Crystal record: Y3PtGa3Sn2 (P-62m)

The starting structure is a calculated one from the Alexandria database (agm002276465).

Method
The geometry is from r2SCAN (our DFT code, 500 eV cutoff) under symmetry constraints. Values from PBEsol (our DFT code) and the machine-learned potential MACE-MPA-0 follow a separate relaxation.

Computing times, on virtual CPUs of a shared AMD EPYC server
Method | k-points | One run
r2SCAN (our DFT code) | 5×5×7 | 62 s on 1 CPU
r2SCAN (VASP) | 5×5×7 | not given
PBEsol (our DFT code) | 5×5×7 | 30 s on 1 CPU
r2SCAN+SOC (our DFT code) | 5×5×7 | 1.8 min on 1 CPU
HSE06 (our DFT code) | 5×5×7 | 81 s on 6 CPUs
MACE-MPA-0 | n/a | under 1 s on 1 CPU
One run is the wall time to compute the 9-atom cell from scratch, at fixed geometry with those k-points, plus any analysis of its bands, orbitals and charges, which differs between methods.

The density of states is a broadened average over interpolated bands, and can be 20% or more from the value at the Fermi level itself.

Structure
The crystal is hexagonal (P-62m). Its primitive cell in POSCAR format:
Y3PtGa3Sn2
1.0
7.3054 0 0
-3.6527 6.3267 0
0 0 4.317
Ga Y Sn Pt
3 3 2 1
Direct
0 0.2233 0.5
0.2233 0 0.5
0.7767 0.7767 0.5
0 0.6088 0
0.6088 0 0
0.3912 0.3912 0
0.6667 0.3333 0.5
0.3333 0.6667 0.5
0 0 0

Stability
At 0 K, PBEsol finds no imaginary vibration at the zone centre.

Properties
Property | r2SCAN | PBEsol | MACE-MPA-0
Formation energy (eV/atom) | −0.812 | −0.792 | −0.757
Volume per atom (Å³) | 22.17 | 21.49 | 22.63
Bulk modulus (GPa) | n/a | 77 | 69
Density of states at E_F (states/eV per atom) | 0.43 | 0.45 | n/a
Shear modulus (GPa) | n/a | 32 | 27
Debye temperature from elasticity (K) | n/a | 244 | 224
Highest phonon at Γ (cm⁻¹) | n/a | 198 | 174

It has no band gap in r2SCAN. It has none in HSE06 either.